Relaxed structures: Hf2S3Se

One point defect at a time was put into Hf2S3Se: Se vacancy; S-on-Se antisite. The perfect cell has 24 atoms. Its lattice was held, and the atoms relaxed.

A neutral Se vacancy in Hf2S3Se (P3m1), 24-atom cell, relaxed in PBE+D3(BJ) (GPAW):
{"group": "P3m1", "cell": {"a": 7.079, "c": 12.198}, "sites": [["Hf", "1a", 0, 0, 0.7593], ["Hf", "1b", "1/3", "2/3", 0.2431], ["Hf", "3d", 0.0002, 0.5001, 0.7476], ["Hf", "3d", 0.3799, 0.19, 0.234], ["S", "1a", 0, 0, 0.1863], ["S", "1b", "1/3", "2/3", 0.6204], ["S", "1b", "1/3", "2/3", 0.8753], ["S", "3d", 0.0112, 0.5056, 0.1081], ["S", "3d", 0.3284, 0.1642, 0.6236], ["S", "3d", 0.3365, 0.1683, 0.8793], ["Se", "3d", 0.0011, 0.5006, 0.3848]]}

A neutral S-on-Se antisite in Hf2S3Se (P3m1), 24-atom cell, relaxed in PBE+D3(BJ) (GPAW):
{"group": "P3m1", "cell": {"a": 7.079, "c": 12.198}, "sites": [["Hf", "1a", 0, 0, 0.2307], ["Hf", "1c", "2/3", "1/3", 0.7386], ["Hf", "3d", 0.1667, 0.3333, 0.7568], ["Hf", "3d", 0.5013, 0.0027, 0.2472], ["S", "1a", 0, 0, 0.6284], ["S", "1a", 0, 0, 0.8837], ["S", "1c", "2/3", "1/3", 0.1184], ["S", "1c", "2/3", "1/3", 0.3751], ["S", "3d", 0.0059, 0.5029, 0.6233], ["S", "3d", 0.1698, 0.3395, 0.1178], ["S", "3d", 0.5028, 0.0055, 0.8788], ["Se", "3d", 0.164, 0.3279, 0.3845]]}
